Relaxed structures: Zr6AuSn

In Zr6AuSn, a fraction x of the Zr atoms was replaced by Hf. Every composition used one cell of 8 atoms with 6 of these sites, and the atoms and the lattice relaxed.

Zr6AuSn (Pm-3), relaxed in N12 (VASP):
{"group": "Pm-3", "cell": {"a": 5.522}, "sites": [["Au", "1a", 0, 0, 0], ["Sn", "1b", 0.5, 0.5, 0.5], ["Zr", "6f", 0, 0.5, 0.2458]]}

HfZr5AuSn (Pmm2), relaxed in PBEsol (our DFT code):
{"group": "Pmm2", "cell": {"a": 5.478, "b": 5.49, "c": 5.505}, "sites": [["Au", "1a", 0, 0, 0.9982], ["Hf", "1c", 0.5, 0, 0.7541], ["Sn", "1d", 0.5, 0.5, 0.4999], ["Zr", "1c", 0.5, 0, 0.246], ["Zr", "2f", 0.2455, 0.5, 0.9997], ["Zr", "2g", 0, 0.2445, 0.5012]]}

Hf3Zr3AuSn (R3), relaxed in PBEsol (our DFT code):
{"group": "R3", "cell": {"a": 7.742, "c": 9.484}, "sites": [["Au", "3a", 0, 0, 0.0016], ["Hf", "9b", 0.0855, 0.6692, 0.915], ["Sn", "3a", 0, 0, 0.5002], ["Zr", "9b", 0.0032, 0.2522, 0.7511]]}

Hf3Zr3AuSn (R3), relaxed in N12 (VASP):
{"group": "R3", "cell": {"a": 7.759, "c": 9.505}, "sites": [["Au", "3a", 0, 0, 0.0019], ["Hf", "9b", 0.0855, 0.6686, 0.9151], ["Sn", "3a", 0, 0, 0.5001], ["Zr", "9b", 0.003, 0.2523, 0.7509]]}

Hf3Zr3AuSn (R3), relaxed in HSE06 (our DFT code):
{"group": "R3", "cell": {"a": 7.835, "c": 9.597}, "sites": [["Au", "3a", 0, 0, 0.0016], ["Hf", "9b", 0.0853, 0.6692, 0.9146], ["Sn", "3a", 0, 0, 0.5007], ["Zr", "9b", 0.0044, 0.2527, 0.7513]]}

Hf5ZrAuSn (Pmm2), relaxed in PBEsol (our DFT code):
{"group": "Pmm2", "cell": {"a": 5.457, "b": 5.468, "c": 5.448}, "sites": [["Au", "1a", 0, 0, 0.0015], ["Hf", "1b", 0, 0.5, 0.2456], ["Hf", "2e", 0.2468, 0, 0.4988], ["Hf", "2h", 0.5, 0.2461, 0.0002], ["Sn", "1d", 0.5, 0.5, 0.5004], ["Zr", "1b", 0, 0.5, 0.7545]]}

Hf6AuSn (Pm-3), relaxed in PBEsol (our DFT code):
{"group": "Pm-3", "cell": {"a": 5.449}, "sites": [["Au", "1a", 0, 0, 0], ["Hf", "6f", 0, 0.5, 0.2463], ["Sn", "1b", 0.5, 0.5, 0.5]]}

Hf6AuSn (Pm-3), relaxed in N12 (VASP):
{"group": "Pm-3", "cell": {"a": 5.452}, "sites": [["Au", "1a", 0, 0, 0], ["Hf", "6f", 0, 0.5, 0.2468], ["Sn", "1b", 0.5, 0.5, 0.5]]}

Hf6AuSn (Pm-3), relaxed in HSE06 (our DFT code):
{"group": "Pm-3", "cell": {"a": 5.522}, "sites": [["Au", "1a", 0, 0, 0], ["Hf", "6f", 0, 0.5, 0.2458], ["Sn", "1b", 0.5, 0.5, 0.5]]}
